P2SSe2 (Immm)

P2SSe2 was derived from Bi2SSe2 (Pnnm) by replacing Bi by P.

Method
We optimised the atoms and lattice with plane-wave PBEsol in our DFT code, keeping the symmetry. For comparison we relaxed it with the machine-learned potential MACE-MPA-0 and r2SCAN (VASP).

Computing times, on virtual CPUs of a shared AMD EPYC server
Method | k-points | One run
PBEsol (our DFT code) | 7×3×10 | 38 s on 1 CPU
r2SCAN (VASP) | 7×3×10 | not given
HSE06 (VASP) | 4×2×6 | not given
MACE-MPA-0 | n/a | under 1 s on 1 CPU
One run is the wall time to compute the 10-atom cell from scratch, at fixed geometry with those k-points, plus any analysis of its bands, orbitals and charges, which differs between methods.

A machine-learned potential finds that this structure, once disturbed, distorts and gains at least 179 meV per atom. The formation energy's elemental references include orthorhombic P and the S8 molecule. The density of states is a broadened average over interpolated bands, and can be 20% or more from the value at the Fermi level itself.

Structure
Orthorhombic, Immm (No. 71), with a = 3.470 Å, b = 5.179 Å, c = 10.407 Å
S 2a (0, 0, 0)
Se 4i (0, 0, 0.3365)
P 4j (1/2, 0, 0.1658)

Stability
At 0 K, PBEsol finds it unstable, with imaginary vibration at the zone centre (down to 183i cm⁻¹).

Properties
Property | PBEsol | MACE-MPA-0 | r2SCAN
Formation energy (eV/atom) | 0.020 | 0.149 | 0.162
Volume per atom (Å³) | 18.70 | 21.07 | 19.35
Bulk modulus (GPa) | 69 | n/a | n/a
Density of states within 0.4 eV of E_F (states/eV per atom) | 0.30 | n/a | 0.31
Shear modulus (GPa) | 42 | n/a | n/a
Debye temperature from elasticity (K) | 380 | n/a | n/a

It has no band gap in PBEsol, and the states at the Fermi level are mainly Se p and S p. With 9×4×13 k-points in place of 7×3×10, PBEsol gives a density of states within 0.4 eV of E_F of 0.33 states/eV per atom.